Relaxed structures from a DFT study of F on O's site in HfO2 (P21/c)

They can include metastable forms and reference structures, such as a clean host or a free molecule. Learned potentials proposed many of the starting structures, and made any amorphous part.

A periodic cell (FHf24O47, charge +1), relaxed in r2SCAN:
72
Lattice="5.9776 -5.1817 -5.2301 5.9776 5.1817 -5.2301 3.3847 0 10.4407" pbc="T T T"
O 8.482 0.874 -7.05
Hf 10.189 -0.219 -6.767
Hf 7.311 2.392 -6.352
Hf 7.293 -2.791 -6.301
O 9.021 -1.722 -6.046
O 10.856 1.234 -5.336
O 6.202 -1.253 -5.068
O 11.338 -1.27 -5.128
O 6.234 3.93 -5.128
O 8.07 1.751 -4.454
O 8.037 -3.452 -4.418
Hf 9.793 2.822 -4.166
Hf 9.766 -2.383 -4.149
Hf 6.937 0.289 -3.762
Hf 11.976 0.176 -3.697
O 8.591 -0.864 -3.442
O 5.328 -3.773 -2.722
O 5.32 1.305 -2.748
O 10.408 1.328 -2.747
F 5.883 -1.309 -2.461
O 10.898 -1.343 -2.507
O 5.787 3.849 -2.512
O 7.62 -4.355 -1.799
O 12.726 0.849 -1.822
O 2.486 0.866 -1.786
O 7.611 0.861 -1.838
Hf 14.45 -0.228 -1.557
Hf 4.159 -0.156 -1.506
Hf 9.322 -0.226 -1.54
Hf 6.448 2.378 -1.102
Hf 6.49 -2.885 -1.015
O 3.063 -1.716 -0.828
O 8.159 -1.743 -0.817
O 8.179 3.44 -0.84
O 9.976 1.237 -0.14
O 4.86 1.267 -0.124
O 5.378 -1.253 0.068
O 10.472 -1.275 0.108
O 7.2 -3.494 0.813
O 7.185 1.716 0.781
O 12.272 1.707 0.762
Hf 8.922 -2.382 1.089
Hf 8.906 2.796 1.056
Hf 0.9 0.212 1.524
Hf 6.024 0.213 1.505
Hf 11.11 0.196 1.508
O 2.629 -0.859 1.777
O 7.74 -0.874 1.785
O 12.851 -0.858 1.776
O 7.731 4.294 1.789
O 9.574 -3.852 2.48
O 4.445 1.327 2.485
O 9.55 1.333 2.471
O 4.941 -1.347 2.692
O 10.041 -1.332 2.731
O 10.06 3.848 2.691
O 6.752 0.858 3.404
Hf 3.378 -0.229 3.681
Hf 8.465 -0.209 3.685
Hf 5.552 -2.83 4.092
Hf 5.581 2.364 4.129
O 7.292 -1.75 4.367
O 7.303 3.447 4.4
O 9.108 -3.932 5.09
O 4.018 1.237 5.102
O 9.142 1.271 5.073
O 4.518 -1.269 5.317
O 6.33 1.71 6.026
Hf 7.977 -2.429 6.219
Hf 8.04 2.808 6.286
Hf 5.156 0.2 6.726
O 6.944 -0.867 7.036

A periodic cell (FHf24O47, charge -1), relaxed in r2SCAN:
72
Lattice="5.9776 -5.1817 -5.2301 5.9776 5.1817 -5.2301 3.3847 0 10.4407" pbc="T T T"
O 8.454 0.861 -7.012
Hf 10.196 -0.213 -6.756
Hf 7.29 -2.815 -6.325
Hf 7.275 2.375 -6.309
O 9.011 -1.726 -6.053
O 10.815 1.262 -5.34
O 11.35 -1.257 -5.131
O 6.179 -1.225 -5.137
O 6.21 3.936 -5.101
O 8.122 -3.545 -4.503
O 7.994 1.758 -4.393
Hf 9.772 -2.366 -4.174
Hf 4.649 -2.354 -4.068
Hf 9.748 2.806 -4.147
Hf 6.911 0.164 -3.705
Hf 11.971 0.231 -3.716
O 8.804 -0.685 -3.538
F 6.899 -1.988 -2.976
O 5.25 -3.886 -2.713
O 5.31 1.305 -2.735
O 10.43 1.374 -2.72
O 10.943 -1.339 -2.492
O 5.771 3.818 -2.5
O 2.469 0.912 -1.871
O 7.576 -4.349 -1.795
O 7.587 0.789 -1.798
O 12.717 0.876 -1.809
Hf 4.168 -0.239 -1.526
Hf 9.364 -0.21 -1.538
Hf 14.436 -0.203 -1.532
Hf 6.4 -2.762 -1.119
Hf 6.433 2.345 -1.11
O 2.996 -1.708 -0.781
O 8.173 -1.698 -0.801
O 8.159 3.423 -0.833
O 4.881 1.267 -0.122
O 9.981 1.253 -0.127
O 10.483 -1.253 0.111
O 5.35 -1.236 0.079
O 7.154 -3.44 0.796
O 7.181 1.719 0.798
O 12.279 1.74 0.818
Hf 8.877 -2.362 1.07
Hf 8.886 2.814 1.078
Hf 0.897 0.239 1.527
Hf 5.99 0.228 1.517
Hf 11.122 0.221 1.521
O 2.593 -0.882 1.816
O 7.702 -0.87 1.802
O 12.831 -0.874 1.789
O 7.717 4.327 1.786
O 9.5 -3.842 2.484
O 4.419 1.345 2.49
O 9.538 1.342 2.48
O 4.917 -1.316 2.715
O 10.022 -1.332 2.713
O 10.017 3.853 2.724
O 6.74 0.884 3.4
Hf 3.325 -0.214 3.693
Hf 8.451 -0.217 3.695
Hf 5.58 -2.785 4.147
Hf 5.573 2.379 4.133
O 7.268 -1.693 4.429
O 7.299 3.459 4.409
O 9.123 -3.916 5.11
O 3.992 1.263 5.099
O 9.105 1.26 5.093
O 4.464 -1.253 5.328
O 6.318 1.72 6.01
Hf 8.043 2.796 6.31
Hf 5.127 0.237 6.733
O 6.799 -0.874 7.009

A periodic cell (FHf24O47, charge -3), relaxed in r2SCAN:
72
Lattice="5.9776 -5.1817 -5.2301 5.9776 5.1817 -5.2301 3.3847 0 10.4407" pbc="T T T"
O 8.455 0.848 -7
Hf 10.211 -0.213 -6.757
Hf 7.31 -2.832 -6.342
Hf 7.299 2.382 -6.268
O 9.037 -1.744 -6.065
O 10.772 1.257 -5.33
O 6.236 -1.248 -5.191
O 11.358 -1.246 -5.133
O 6.186 3.936 -5.091
O 8.173 -3.576 -4.538
O 7.962 1.803 -4.348
Hf 9.782 -2.379 -4.186
Hf 9.721 2.815 -4.163
Hf 4.723 -2.316 -3.949
Hf 6.84 0.118 -3.69
Hf 11.962 0.252 -3.716
O 8.765 -0.729 -3.524
F 6.862 -2.124 -3.071
O 5.268 -3.992 -2.743
O 5.225 1.408 -2.691
O 10.424 1.378 -2.712
O 10.952 -1.333 -2.505
O 5.808 3.835 -2.498
O 2.463 0.88 -1.874
O 7.589 -4.339 -1.798
O 7.585 0.803 -1.799
O 12.721 0.891 -1.805
Hf 4.295 -0.317 -1.648
Hf 9.351 -0.206 -1.557
Hf 14.443 -0.195 -1.526
Hf 6.325 -2.731 -1.163
Hf 6.423 2.34 -1.117
O 8.146 -1.684 -0.824
O 8.159 3.427 -0.82
O 2.952 -1.694 -0.745
O 4.912 1.265 -0.104
O 9.986 1.262 -0.121
O 5.368 -1.237 0.106
O 10.472 -1.24 0.097
O 7.129 -3.429 0.795
O 7.2 1.715 0.801
O 12.296 1.748 0.834
Hf 8.858 -2.356 1.042
Hf 8.888 2.815 1.088
Hf 0.914 0.24 1.522
Hf 5.979 0.227 1.509
Hf 11.13 0.238 1.521
O 2.612 -0.862 1.842
O 7.702 -0.868 1.802
O 12.823 -0.883 1.794
O 7.712 4.336 1.788
O 9.473 -3.827 2.476
O 4.425 1.349 2.499
O 9.548 1.34 2.481
O 4.926 -1.306 2.735
O 10.026 -1.337 2.683
O 10 3.852 2.738
O 6.756 0.902 3.391
Hf 3.315 -0.21 3.702
Hf 8.465 -0.23 3.702
Hf 5.577 2.379 4.129
Hf 5.601 -2.768 4.175
O 7.264 -1.662 4.443
O 7.284 3.481 4.402
O 9.157 -3.921 5.108
O 9.086 1.245 5.106
O 3.986 1.277 5.096
O 4.456 -1.25 5.342
O 6.318 1.726 5.993
Hf 8.051 2.8 6.321
Hf 5.132 0.242 6.759
O 6.761 -0.873 6.992

A periodic cell (FHf24O47, charge -2, atomic moments summing to 0.7 μB), relaxed in r2SCAN:
72
Lattice="5.9776 -5.1817 -5.2301 5.9776 5.1817 -5.2301 3.3847 0 10.4407" pbc="T T T"
O 8.459 0.854 -7.007
Hf 10.208 -0.213 -6.757
Hf 7.31 -2.83 -6.339
Hf 7.292 2.376 -6.284
O 9.03 -1.739 -6.061
O 10.797 1.259 -5.338
O 6.211 -1.24 -5.164
O 11.359 -1.253 -5.134
O 6.199 3.939 -5.096
O 8.162 -3.573 -4.534
O 7.976 1.778 -4.365
Hf 9.783 -2.375 -4.184
Hf 9.732 2.807 -4.153
Hf 4.691 -2.339 -4.012
Hf 6.869 0.128 -3.685
Hf 11.971 0.242 -3.719
O 8.781 -0.716 -3.529
F 6.89 -2.086 -3.039
O 5.263 -3.949 -2.734
O 5.275 1.373 -2.721
O 10.432 1.372 -2.716
O 10.952 -1.336 -2.5
O 5.795 3.832 -2.499
O 2.48 0.892 -1.881
O 7.587 -4.345 -1.797
O 7.596 0.798 -1.795
O 12.726 0.884 -1.811
Hf 4.258 -0.295 -1.598
Hf 9.362 -0.208 -1.549
Hf 14.444 -0.2 -1.531
Hf 6.361 -2.742 -1.145
Hf 6.434 2.343 -1.116
O 2.972 -1.699 -0.757
O 8.164 -1.694 -0.817
O 8.166 3.424 -0.825
O 4.906 1.26 -0.118
O 9.99 1.257 -0.124
O 5.361 -1.243 0.101
O 10.48 -1.248 0.102
O 7.144 -3.434 0.791
O 7.193 1.719 0.802
O 12.296 1.742 0.825
Hf 8.871 -2.361 1.053
Hf 8.892 2.813 1.084
Hf 0.913 0.239 1.523
Hf 5.989 0.227 1.512
Hf 11.129 0.228 1.52
O 2.606 -0.874 1.834
O 7.706 -0.87 1.801
O 12.828 -0.881 1.793
O 7.721 4.333 1.785
O 9.494 -3.838 2.476
O 4.427 1.347 2.491
O 9.547 1.337 2.48
O 4.925 -1.312 2.726
O 10.027 -1.337 2.696
O 10.012 3.85 2.732
O 6.751 0.888 3.396
Hf 3.325 -0.212 3.697
Hf 8.464 -0.224 3.698
Hf 5.581 2.378 4.128
Hf 5.593 -2.778 4.159
O 7.273 -1.683 4.436
O 7.296 3.47 4.4
O 9.146 -3.915 5.107
O 3.994 1.27 5.096
O 9.095 1.253 5.097
O 4.466 -1.253 5.336
O 6.321 1.726 5.998
Hf 8.053 2.802 6.313
Hf 5.136 0.24 6.741
O 6.79 -0.869 6.992

A periodic cell (FHf24O47, charge +1), relaxed in r2SCAN:
72
Lattice="5.9776 -5.1817 -5.2301 5.9776 5.1817 -5.2301 3.3847 0 10.4407" pbc="T T T"
O 8.492 0.874 -7.044
Hf 10.195 -0.223 -6.758
Hf 7.293 -2.798 -6.31
Hf 7.306 2.364 -6.332
O 9.021 -1.729 -6.037
O 10.822 1.265 -5.349
O 6.221 -1.262 -5.103
O 11.329 -1.256 -5.128
O 6.221 3.921 -5.135
O 8.029 -3.472 -4.393
O 8.027 1.736 -4.421
Hf 9.752 -2.38 -4.146
Hf 9.726 2.803 -4.135
Hf 6.866 0.22 -3.702
Hf 11.976 0.206 -3.721
O 8.585 -0.864 -3.435
O 5.404 -3.836 -2.708
O 10.41 1.329 -2.742
O 5.294 1.354 -2.73
O 5.769 -1.302 -2.491
O 10.896 -1.343 -2.515
O 5.816 3.872 -2.509
F 7.656 -4.298 -1.777
O 2.483 0.877 -1.805
O 7.612 0.874 -1.811
O 12.732 0.858 -1.841
Hf 14.44 -0.227 -1.57
Hf 4.191 -0.187 -1.533
Hf 9.325 -0.218 -1.544
Hf 6.445 2.385 -1.099
Hf 6.358 -2.703 -1.036
O 8.146 -1.751 -0.843
O 3.039 -1.709 -0.796
O 8.166 3.496 -0.819
O 9.992 1.247 -0.129
O 4.875 1.256 -0.119
O 5.355 -1.263 0.113
O 10.456 -1.27 0.1
O 7.179 -3.481 0.759
O 7.19 1.728 0.79
O 12.316 1.702 0.792
Hf 8.894 -2.385 1.071
Hf 8.907 2.803 1.073
Hf 0.858 0.171 1.447
Hf 6.027 0.236 1.515
Hf 11.12 0.204 1.509
O 7.723 -0.88 1.786
O 12.852 -0.868 1.792
O 2.605 -0.845 1.842
O 7.723 4.304 1.783
O 9.543 -3.845 2.477
O 4.429 1.32 2.495
O 9.554 1.327 2.478
O 4.946 -1.353 2.724
O 10.04 -1.338 2.718
O 10.04 3.838 2.702
O 6.746 0.863 3.404
Hf 3.474 -0.278 3.712
Hf 8.468 -0.221 3.686
Hf 5.601 -2.842 4.135
Hf 5.573 2.378 4.127
O 7.305 -1.734 4.412
O 7.294 3.453 4.399
O 9.112 -3.942 5.089
O 4.001 1.23 5.095
O 9.118 1.252 5.089
O 4.522 -1.273 5.325
O 6.308 1.724 6.021
Hf 8.038 -2.371 6.305
Hf 8.023 2.797 6.292
Hf 5.142 0.217 6.746
O 6.857 -0.869 7.019

A periodic cell (FHf24O47, charge -1), relaxed in r2SCAN:
72
Lattice="5.9776 -5.1817 -5.2301 5.9776 5.1817 -5.2301 3.3847 0 10.4407" pbc="T T T"
O 8.519 0.917 -7.054
Hf 10.308 -0.165 -6.727
Hf 7.332 -2.784 -6.331
Hf 7.317 2.363 -6.316
O 9.036 -1.711 -6.044
O 10.575 1.313 -5.25
O 6.209 3.944 -5.154
O 6.233 -1.25 -5.117
O 11.306 -1.338 -5.118
O 8.038 -3.464 -4.432
O 7.962 1.786 -4.386
Hf 9.749 -2.363 -4.15
Hf 9.75 2.817 -4.128
Hf 11.952 0.223 -3.82
Hf 6.857 0.22 -3.693
O 8.577 -0.849 -3.428
O 5.394 -3.849 -2.774
O 10.397 1.33 -2.699
O 5.29 1.36 -2.734
O 5.768 -1.326 -2.504
O 10.892 -1.345 -2.523
O 5.873 3.863 -2.544
F 7.785 -4.217 -1.866
O 12.746 0.879 -1.869
O 2.503 0.879 -1.825
O 7.595 0.859 -1.789
Hf 14.433 -0.203 -1.599
Hf 4.227 -0.217 -1.527
Hf 9.325 -0.229 -1.537
Hf 6.444 2.398 -1.105
Hf 6.335 -2.858 -0.984
O 8.167 -1.76 -0.837
O 3.017 -1.676 -0.783
O 8.183 3.491 -0.834
O 4.881 1.25 -0.131
O 9.999 1.253 -0.11
O 10.496 -1.251 0.098
O 5.363 -1.239 0.103
O 7.159 -3.394 0.829
O 7.199 1.742 0.784
O 12.337 1.7 0.773
Hf 8.897 -2.363 1.042
Hf 8.917 2.813 1.068
Hf 0.871 0.179 1.433
Hf 6.027 0.235 1.489
Hf 11.155 0.217 1.532
O 12.886 -0.856 1.797
O 2.604 -0.817 1.85
O 7.737 -0.848 1.784
O 7.731 4.323 1.75
O 9.561 -3.837 2.451
O 4.452 1.315 2.474
O 9.561 1.34 2.481
O 4.968 -1.346 2.727
O 10.05 -1.321 2.71
O 10.04 3.848 2.695
O 6.755 0.881 3.396
Hf 3.484 -0.275 3.69
Hf 8.468 -0.215 3.678
Hf 5.608 -2.856 4.124
Hf 5.575 2.391 4.111
O 7.306 -1.715 4.408
O 7.296 3.467 4.385
O 9.129 -3.922 5.05
O 4.015 1.237 5.08
O 9.098 1.253 5.084
O 4.529 -1.267 5.323
O 6.317 1.734 6.011
Hf 8.066 -2.361 6.304
Hf 8.034 2.817 6.289
Hf 5.154 0.224 6.738
O 6.849 -0.879 7.02

A periodic cell (FHf24O47, atomic moments summing to 0.8 μB), relaxed in r2SCAN:
72
Lattice="5.9776 -5.1817 -5.2301 5.9776 5.1817 -5.2301 3.3847 0 10.4407" pbc="T T T"
O 8.484 0.861 -7.035
Hf 10.203 -0.228 -6.756
Hf 7.298 -2.802 -6.308
Hf 7.31 2.362 -6.328
O 9.029 -1.742 -6.045
O 10.812 1.26 -5.344
O 6.218 -1.262 -5.111
O 11.334 -1.252 -5.125
O 6.217 3.919 -5.142
O 8.019 -3.457 -4.384
O 8.018 1.75 -4.415
Hf 9.757 -2.378 -4.146
Hf 9.735 2.805 -4.137
Hf 6.865 0.221 -3.709
Hf 11.967 0.212 -3.724
O 8.598 -0.848 -3.447
O 5.41 -3.838 -2.713
O 10.406 1.328 -2.735
O 5.293 1.353 -2.737
O 5.796 -1.3 -2.506
O 10.896 -1.345 -2.509
O 5.833 3.877 -2.513
F 7.649 -4.311 -1.761
O 2.479 0.863 -1.795
O 7.601 0.862 -1.804
O 12.726 0.853 -1.832
Hf 14.44 -0.228 -1.57
Hf 4.205 -0.198 -1.533
Hf 9.321 -0.218 -1.544
Hf 6.439 2.384 -1.099
Hf 6.351 -2.708 -1.043
O 8.155 -1.758 -0.851
O 3.045 -1.722 -0.805
O 8.172 3.48 -0.825
O 9.99 1.246 -0.124
O 4.865 1.256 -0.114
O 5.36 -1.258 0.112
O 10.459 -1.266 0.102
O 7.166 -3.468 0.769
O 7.18 1.741 0.799
O 12.31 1.71 0.8
Hf 8.89 -2.384 1.066
Hf 8.901 2.804 1.069
Hf 0.861 0.169 1.445
Hf 6.013 0.238 1.514
Hf 11.121 0.205 1.513
O 7.73 -0.868 1.777
O 12.859 -0.86 1.785
O 2.614 -0.835 1.838
O 7.727 4.315 1.778
O 9.541 -3.845 2.478
O 4.413 1.321 2.507
O 9.552 1.329 2.476
O 4.964 -1.353 2.721
O 10.044 -1.341 2.715
O 10.043 3.838 2.699
O 6.737 0.857 3.411
Hf 3.471 -0.281 3.707
Hf 8.466 -0.224 3.682
Hf 5.595 -2.84 4.136
Hf 5.568 2.375 4.128
O 7.307 -1.738 4.408
O 7.296 3.447 4.394
O 9.103 -3.942 5.085
O 3.997 1.229 5.105
O 9.108 1.249 5.084
O 4.524 -1.271 5.33
O 6.305 1.732 6.027
Hf 8.043 -2.372 6.31
Hf 8.031 2.8 6.295
Hf 5.145 0.218 6.749
O 6.865 -0.86 7.014

A periodic cell (FHf48O95, charge +1), relaxed in r2SCAN:
144
Lattice="-4.249 10.3634 -5.2171 -4.249 -10.3634 -5.2171 -6.8419 0 10.4537" pbc="T T T"
Hf -7.635 0.172 -8.98
O -9.064 1.348 -7.908
O -8.66 -1.309 -7.707
O -6.855 -4.297 -7.022
F -6.815 0.884 -6.972
Hf -10.258 -0.217 -6.727
Hf -8.029 -2.798 -6.297
Hf -8.116 2.479 -6.241
O -6.32 -1.671 -6.01
O -6.329 3.432 -6.045
O -4.497 -9.12 -5.334
O -4.489 -3.925 -5.331
O -4.494 1.236 -5.336
O -9.621 1.267 -5.322
O -4.493 6.437 -5.334
O -9.121 -1.248 -5.095
O -7.287 -3.454 -4.416
O -7.293 1.701 -4.441
O -7.298 6.91 -4.401
Hf -5.575 -7.548 -4.123
Hf -10.693 -2.369 -4.119
Hf -5.579 -2.369 -4.123
Hf -5.58 2.802 -4.13
Hf -5.586 7.982 -4.13
Hf -8.476 -4.955 -3.693
Hf -3.357 -4.959 -3.688
Hf -8.474 0.215 -3.678
Hf -3.351 0.223 -3.684
Hf -8.47 5.412 -3.669
Hf -3.358 5.397 -3.691
O -6.757 -6.044 -3.411
O -11.869 -0.868 -3.394
O -6.757 -0.873 -3.398
O -6.756 4.307 -3.415
O -10.042 -3.842 -2.716
O -4.928 -3.834 -2.717
O -10.042 1.337 -2.709
O -4.926 1.341 -2.723
O -4.921 6.529 -2.72
O -4.464 -6.485 -2.478
O -9.556 -1.329 -2.476
O -4.44 -1.328 -2.492
O -9.553 3.85 -2.482
O -4.441 3.853 -2.488
O -7.737 -4.295 -1.802
O -2.619 -4.317 -1.794
O -12.847 0.87 -1.776
O -7.722 0.882 -1.801
O -2.615 0.875 -1.804
O -7.721 6.057 -1.798
Hf -6.038 -5.371 -1.521
Hf -11.126 -0.212 -1.505
Hf -6.011 -0.215 -1.514
Hf -6.005 4.966 -1.516
Hf -8.91 -2.797 -1.067
Hf -3.793 -2.803 -1.08
Hf -8.9 2.379 -1.071
Hf -3.785 2.382 -1.078
Hf -8.902 7.56 -1.071
O -7.183 -6.893 -0.788
O -12.311 -1.711 -0.775
O -7.188 -1.714 -0.789
O -2.069 -1.725 -0.804
O -7.184 3.469 -0.794
O -2.066 3.464 -0.793
O -7.181 8.649 -0.796
O -10.479 -3.918 -0.099
O -5.357 -3.929 -0.102
O -10.469 1.26 -0.097
O -5.346 1.26 -0.107
O -10.466 6.438 -0.101
O -5.35 6.445 -0.113
O -9.987 -6.434 0.132
O -4.868 -6.441 0.126
O -9.995 -1.252 0.14
O -4.87 -1.255 0.125
O -9.987 3.925 0.132
O -4.87 3.93 0.124
O -8.165 -8.64 0.822
O -13.279 -3.455 0.824
O -8.159 -3.461 0.819
O -8.151 1.723 0.816
O -3.03 1.72 0.814
O -8.156 6.904 0.816
O -13.285 1.709 0.862
Hf -6.465 -7.559 1.112
Hf -11.566 -2.374 1.101
Hf -6.443 -2.37 1.098
Hf -11.558 2.804 1.105
Hf -6.436 2.813 1.096
Hf -9.336 -4.963 1.537
Hf -9.318 0.227 1.529
Hf -4.217 0.219 1.533
Hf -9.33 5.396 1.536
O -7.62 -6.052 1.823
O -7.612 -0.864 1.817
O -2.481 -0.857 1.812
O -12.735 4.312 1.823
O -7.614 4.312 1.818
O -12.735 -0.851 1.867
O -10.899 -3.845 2.51
O -5.79 -3.843 2.51
O -10.912 1.318 2.516
O -5.78 1.338 2.504
O -10.904 6.507 2.509
O -10.42 -6.518 2.749
O -5.298 -1.33 2.737
O -10.422 3.837 2.74
O -5.3 3.852 2.736
O -10.421 9.022 2.74
O -10.396 -1.35 2.75
O -8.587 -4.328 3.433
O -8.596 0.866 3.431
O -3.459 0.886 3.418
O -8.589 6.05 3.428
Hf -11.987 -5.396 3.714
Hf -6.869 -5.404 3.715
Hf -11.863 -0.277 3.733
Hf -6.87 -0.215 3.709
Hf -11.989 4.963 3.707
Hf -6.87 4.967 3.707
Hf -4.654 2.377 4.144
Hf -9.764 7.541 4.14
Hf -9.769 -7.986 4.157
Hf -9.74 -2.837 4.158
Hf -9.76 2.378 4.151
O -8.051 -6.913 4.437
O -8.038 -1.729 4.427
O -8.049 3.463 4.429
O -6.222 1.258 5.115
O -5.733 -1.254 5.349
O -10.851 9.104 5.34
O -10.851 -6.442 5.367
O -10.826 -1.269 5.351
O -10.869 3.919 5.352
O -9.014 -3.468 6.044
O -9.03 1.729 6.043
Hf -7.297 -2.377 6.319
Hf -7.306 2.81 6.321
Hf -5.089 0.216 6.76
O -8.481 -0.87 7.034
O -8.484 4.315 7.042
O -6.656 1.335 7.728
Hf -7.748 -0.219 8.913

A periodic cell (FHf48O95, charge -1), relaxed in r2SCAN:
144
Lattice="-4.249 10.3634 -5.2171 -4.249 -10.3634 -5.2171 -6.8419 0 10.4537" pbc="T T T"
Hf -7.629 0.164 -8.989
O -9.084 1.32 -7.959
O -8.612 -1.331 -7.736
F -6.702 0.941 -7.069
O -6.858 -4.31 -7.023
Hf -10.161 -0.179 -6.696
Hf -8.036 -2.805 -6.3
Hf -8.146 2.333 -6.186
O -6.314 -1.683 -6.024
O -6.32 3.413 -6.033
O -4.488 -9.126 -5.351
O -4.496 -3.937 -5.329
O -4.502 1.22 -5.334
O -4.497 6.429 -5.335
O -9.858 1.3 -5.224
O -9.134 -1.339 -5.085
O -7.282 -3.469 -4.42
O -7.327 1.77 -4.374
O -7.307 6.917 -4.399
Hf -5.563 -7.551 -4.107
Hf -10.705 -2.365 -4.119
Hf -5.587 -2.369 -4.124
Hf -5.592 2.809 -4.145
Hf -5.589 7.985 -4.123
Hf -8.499 0.213 -3.758
Hf -8.477 -4.965 -3.688
Hf -3.374 -4.984 -3.672
Hf -3.363 0.22 -3.688
Hf -8.477 5.401 -3.682
Hf -3.366 5.393 -3.692
O -6.772 -6.061 -3.403
O -11.889 -0.866 -3.387
O -6.757 -0.867 -3.423
O -6.754 4.325 -3.411
O -10.047 -3.858 -2.717
O -4.931 -3.835 -2.719
O -10.061 1.329 -2.669
O -4.924 1.339 -2.724
O -4.926 6.524 -2.717
O -4.467 -6.513 -2.485
O -9.572 -1.344 -2.483
O -4.444 -1.331 -2.493
O -9.55 3.849 -2.468
O -4.441 3.851 -2.487
O -7.732 -4.298 -1.806
O -2.628 -4.323 -1.786
O -12.857 0.858 -1.773
O -7.721 0.879 -1.814
O -2.614 0.869 -1.81
O -7.728 6.051 -1.793
Hf -6.018 -5.402 -1.514
Hf -11.121 -0.213 -1.512
Hf -6.027 -0.206 -1.528
Hf -6.014 4.959 -1.515
Hf -8.908 -2.805 -1.081
Hf -3.799 -2.805 -1.077
Hf -8.899 2.356 -1.08
Hf -3.788 2.374 -1.077
Hf -8.88 7.567 -1.07
O -7.21 -6.87 -0.775
O -12.312 -1.725 -0.782
O -7.187 -1.717 -0.798
O -2.071 -1.726 -0.806
O -7.182 3.457 -0.793
O -2.064 3.457 -0.796
O -7.177 8.65 -0.789
O -10.481 -3.915 -0.107
O -5.362 -3.919 -0.111
O -10.471 1.254 -0.087
O -5.345 1.255 -0.111
O -10.473 6.437 -0.1
O -5.351 6.416 -0.112
O -10.008 -6.422 0.13
O -4.879 -6.419 0.122
O -9.993 -1.256 0.132
O -4.867 -1.254 0.125
O -9.99 3.916 0.138
O -4.865 3.911 0.126
O -13.281 -3.463 0.822
O -8.164 -3.456 0.817
O -13.279 1.7 0.835
O -8.146 1.71 0.813
O -3.025 1.714 0.805
O -8.167 6.893 0.818
O -8.232 -8.594 0.854
Hf -6.454 -7.548 1.121
Hf -11.564 -2.38 1.091
Hf -6.434 -2.372 1.091
Hf -11.562 2.797 1.107
Hf -6.43 2.8 1.097
Hf -9.337 -4.964 1.538
Hf -9.317 0.218 1.525
Hf -9.338 5.388 1.536
Hf -4.188 0.215 1.552
O -7.638 -6.03 1.844
O -7.609 -0.873 1.815
O -2.46 -0.859 1.82
O -12.741 4.302 1.827
O -7.621 4.298 1.816
O -12.72 -0.86 1.85
O -10.905 -3.849 2.509
O -5.794 -3.845 2.506
O -10.894 1.309 2.509
O -5.784 1.323 2.501
O -10.906 6.502 2.509
O -10.426 -6.522 2.744
O -10.386 -1.358 2.747
O -5.293 -1.334 2.736
O -10.424 3.83 2.741
O -5.309 3.84 2.737
O -10.43 9.013 2.736
O -8.594 -4.325 3.442
O -8.594 0.857 3.43
O -3.44 0.907 3.411
O -8.592 6.041 3.427
Hf -11.991 -5.405 3.713
Hf -6.87 -5.404 3.715
Hf -11.864 -0.287 3.72
Hf -6.865 -0.222 3.705
Hf -12.011 4.931 3.721
Hf -6.869 4.958 3.703
Hf -9.766 -7.991 4.148
Hf -9.771 2.367 4.15
Hf -9.77 7.532 4.138
Hf -9.747 -2.844 4.165
Hf -4.642 2.36 4.151
O -8.048 -6.916 4.437
O -8.044 -1.734 4.429
O -8.056 3.452 4.421
O -6.25 1.253 5.109
O -5.741 -1.257 5.348
O -10.848 9.098 5.325
O -10.842 -6.452 5.356
O -10.826 -1.281 5.353
O -10.842 3.919 5.35
O -9.034 1.722 6.041
O -9.024 -3.478 6.052
Hf -7.302 -2.388 6.317
Hf -7.307 2.808 6.312
Hf -5.093 0.223 6.753
O -8.487 -0.877 7.031
O -8.487 4.308 7.039
O -6.666 1.331 7.723
Hf -7.747 -0.226 8.91

A periodic cell (FHf24O47, charge +1), relaxed in HSE06:
72
Lattice="5.9776 -5.1817 -5.2301 5.9776 5.1817 -5.2301 3.3847 0 10.4407" pbc="T T T"
O 8.491 0.876 -7.047
Hf 10.195 -0.22 -6.756
Hf 7.293 -2.794 -6.312
Hf 7.306 2.367 -6.334
O 9.022 -1.727 -6.033
O 10.825 1.267 -5.348
O 6.218 -1.264 -5.104
O 11.325 -1.258 -5.129
O 6.217 3.92 -5.136
O 8.029 -3.474 -4.396
O 8.026 1.734 -4.425
Hf 9.752 -2.383 -4.144
Hf 9.726 2.8 -4.133
Hf 6.866 0.217 -3.704
Hf 11.976 0.203 -3.723
O 8.585 -0.866 -3.432
O 5.408 -3.838 -2.706
O 10.413 1.327 -2.741
O 5.297 1.352 -2.729
O 5.766 -1.3 -2.492
O 10.893 -1.341 -2.516
O 5.813 3.874 -2.511
F 7.656 -4.296 -1.78
O 2.482 0.879 -1.808
O 7.612 0.876 -1.814
O 12.732 0.86 -1.844
Hf 14.44 -0.224 -1.568
Hf 4.191 -0.184 -1.531
Hf 9.326 -0.215 -1.542
Hf 6.445 2.388 -1.101
Hf 6.358 -2.7 -1.038
O 3.039 -1.707 -0.792
O 8.147 -1.749 -0.839
O 8.166 3.499 -0.815
O 9.995 1.249 -0.127
O 4.878 1.258 -0.118
O 5.352 -1.265 0.111
O 10.453 -1.272 0.099
O 7.178 -3.483 0.756
O 7.189 1.726 0.787
O 12.315 1.7 0.789
Hf 8.895 -2.388 1.072
Hf 8.907 2.8 1.074
Hf 0.858 0.168 1.446
Hf 6.026 0.233 1.513
Hf 11.12 0.202 1.508
O 7.724 -0.882 1.789
O 12.853 -0.87 1.795
O 2.605 -0.847 1.845
O 7.723 4.302 1.787
O 9.546 -3.847 2.478
O 4.432 1.318 2.497
O 9.557 1.325 2.479
O 4.942 -1.351 2.723
O 10.036 -1.336 2.717
O 10.037 3.84 2.7
O 6.745 0.865 3.401
Hf 3.474 -0.275 3.714
Hf 8.468 -0.218 3.688
Hf 5.601 -2.839 4.133
Hf 5.573 2.381 4.125
O 7.306 -1.732 4.415
O 7.294 3.455 4.403
O 9.115 -3.941 5.09
O 4.005 1.232 5.097
O 9.121 1.254 5.091
O 4.519 -1.275 5.324
O 6.307 1.722 6.018
Hf 8.038 -2.374 6.307
Hf 8.023 2.794 6.294
Hf 5.141 0.214 6.744
O 6.857 -0.871 7.023
